Relaxed structures: GeBr4

In GeBr4 at 6 GPa, every Br atom was replaced by Cl or I. Each began in the structure of GeBr4, and the atoms and the lattice relaxed at 6 GPa within its symmetry.

GeBr4 (I-42m), at 6 GPa, relaxed in PBEsol+D3 (GPAW):
{"group": "I-42m", "cell": {"a": 4.963, "c": 9.988}, "sites": [["Br", "8i", 0.2387, 0.2387, 0.3655], ["Ge", "2a", 0, 0, 0]]}

GeCl4 (I-42m), at 6 GPa, relaxed in HSE06+D3 (VASP):
{"group": "I-42m", "cell": {"a": 4.803, "c": 9.578}, "sites": [["Cl", "8i", 0.2494, 0.2494, 0.8717], ["Ge", "2a", 0, 0, 0]]}

GeCl4 (I-42m), at 6 GPa, relaxed in rVV10 (our DFT code):
{"group": "I-42m", "cell": {"a": 4.76, "c": 9.587}, "sites": [["Cl", "8i", 0.2437, 0.2437, 0.369], ["Ge", "2a", 0, 0, 0]]}

GeCl4 (I-42m), at 6 GPa, relaxed in r2SCAN+D3(BJ) (our DFT code):
{"group": "I-42m", "cell": {"a": 4.757, "c": 9.53}, "sites": [["Cl", "8i", 0.2475, 0.2475, 0.3706], ["Ge", "2a", 0, 0, 0]]}

GeCl4 (I-42m), at 6 GPa, relaxed in LDA (CP2K):
{"group": "I-42m", "cell": {"a": 4.648, "c": 9.363}, "sites": [["Cl", "8i", 0.2438, 0.2438, 0.3686], ["Ge", "2a", 0, 0, 0]]}

GeI4 (I-42m), at 6 GPa, relaxed in HSE06+D3 (VASP):
{"group": "I-42m", "cell": {"a": 5.439, "c": 10.892}, "sites": [["Ge", "2a", 0, 0, 0], ["I", "8i", 0.2402, 0.2402, 0.3653]]}

GeI4 (I-42m), at 6 GPa, relaxed in rVV10 (our DFT code):
{"group": "I-42m", "cell": {"a": 5.468, "c": 10.962}, "sites": [["Ge", "2a", 0, 0, 0], ["I", "8i", 0.2346, 0.2346, 0.3634]]}

GeI4 (I-42m), at 6 GPa, relaxed in r2SCAN+D3(BJ) (our DFT code):
{"group": "I-42m", "cell": {"a": 5.45, "c": 10.898}, "sites": [["Ge", "2a", 0, 0, 0], ["I", "8i", 0.2394, 0.2394, 0.3653]]}

GeI4 (I-42m), at 6 GPa, relaxed in PBEsol+D3 (GPAW):
{"group": "I-42m", "cell": {"a": 5.351, "c": 10.713}, "sites": [["Ge", "2a", 0, 0, 0], ["I", "8i", 0.233, 0.233, 0.3623]]}

GeI4 (I-42m), at 6 GPa, relaxed in LDA (CP2K):
{"group": "I-42m", "cell": {"a": 5.357, "c": 10.74}, "sites": [["Ge", "2a", 0, 0, 0], ["I", "8i", 0.2358, 0.2358, 0.3626]]}
